Tetragonal RbMg4P2Sb from first principles

RbMg4P2Sb was modelled from RbMg4P2As (P4/mmm) by replacing As by Sb.

Method
r2SCAN: meta-GGA DFT (VASP), gave the structure
HSE06: hybrid DFT (VASP), at the r2SCAN geometry

Computing times, on virtual CPUs of a shared Intel Xeon server
Method | k-points | One run
r2SCAN (VASP) | 6×6×3 | 1.9 min on 1 CPU
MVS (VASP) | 6×6×3 | 90 s on 1 CPU
r2SCAN+D3(BJ) (VASP) | 6×6×3 | 3.7 min on 1 CPU
HSE06 (VASP) | 3×3×2 | 2.5 min on 1 CPU
One run is the wall time to compute the 8-atom cell from scratch, at fixed geometry with those k-points, plus any analysis of its bands, orbitals and charges, which differs between methods.

Spin-orbit coupling is left out of the properties listed below, though the crystal holds Sb. The formation energy's elemental references include orthorhombic P. For the thermal conductivity, force constants were fitted to randomly displaced supercells, with k-meshes of their own, for the phonons' Boltzmann equation with three-phonon, four-phonon and isotope scattering. The crystal is perfect, ordered and at its 0 K volume, and conduction and scattering by electrons are left out. With r2SCAN or PBEsol, half of about 90 measured crystals came within a fifth and nine in ten within a factor of 2, not counting the softest and most anharmonic, for which no value is given. Heat that tunnels between modes is added, by Wigner's formula. Where no program gave Born charges under r2SCAN, PBEsol's were used, which in eleven tests changed a value by up to 4%. Where vibrations are sensitive to thermal motion, as here, PBEsol has typically come out a sixth too low. A random alloy can conduct several times less than an ordered one, and tens of times less if its masses differ widely. A learned potential lacks long-range dipole forces, and is typically 10 to 25% from DFT.

Properties
Method | Band gap (eV) | Formation energy (eV/atom) | Volume per atom (Å³) | Mean lattice thermal conductivity at 300 K (W/(m K))
r2SCAN | 1.31 | −0.690 | 26.87 | 1.79
HSE06 | 1.56 | n/a | n/a | n/a

In r2SCAN the gap is indirect; the valence edge is mainly P p and Sb p; the conduction edge is mainly Mg p and Sb s. PBEsol in the program VASP disagrees on the band gap, giving 0.86 eV. All-electron LDA in the program FLEUR disagrees on the band gap, giving 0.90 eV.

Stability
At 0 K, r2SCAN finds no imaginary vibration at the zone centre.

Structure
{"space_group": "P4/mmm (No. 123)", "abc_angstrom": [4.47, 4.47, 10.758], "angles": [90, 90, 90], "sites": [["Mg", "4i", 0, 0.5, 0.3265], ["P", "2h", 0.5, 0.5, 0.2129], ["Sb", "1b", 0, 0, 0.5], ["Rb", "1a", 0, 0, 0]]}